Orthorhombic MnTiSe2Br2 from first principles

MnTiSe2Br2 was derived from MnTiO2Br2 (Pmm2; itself made from CrSBr by substitution) by replacing O by Se.

We optimised the atoms and lattice with plane-wave rev-vdW-DF2 in VASP, keeping the symmetry.

Computing times, on virtual CPUs of a shared server
Method | k-points | One run
rev-vdW-DF2 (VASP) | 10×9×4 | 2.4 min on 12 CPUs
One run is the wall time to compute the 6-atom cell from scratch, at fixed geometry with those k-points, plus any analysis of its bands, orbitals and charges, which differs between methods.

The cell's proportions changed by 54% as it relaxed. A machine-learned potential finds that this structure, once disturbed, distorts and gains at least 8 meV per atom. The density of states is a broadened average over interpolated bands, and can be 20% or more from the value at the Fermi level itself. The formation energy's elemental references include the Br2 molecule and antiferromagnetic fcc Mn. The spins were started parallel, and another order may lie lower.

The crystal is orthorhombic (Pmm2). Its primitive cell in extended XYZ format, in Å:
6
Lattice="3.6182 0 0 0 0 -5.1638 0 7.6152 0" pbc="T T T"
Se 1.809 6.732 -2.582
Se 0 0.869 0
Ti 1.809 6.672 0
Mn 0 0.971 -2.582
Br 0 4.834 0
Br 1.809 2.768 -2.582

Property | rev-vdW-DF2
Formation energy (eV/atom) | −0.979
Spin moment per atom (μB) | 0.79
Volume per atom (Å³) | 23.71
Density of states at E_F (states/eV per atom) | 0.47

It has no band gap in rev-vdW-DF2, and the states at the Fermi level are mainly Ti d and Mn d. Local-orbital LDA in the program CP2K has no result, as it didn't converge within the allowed steps.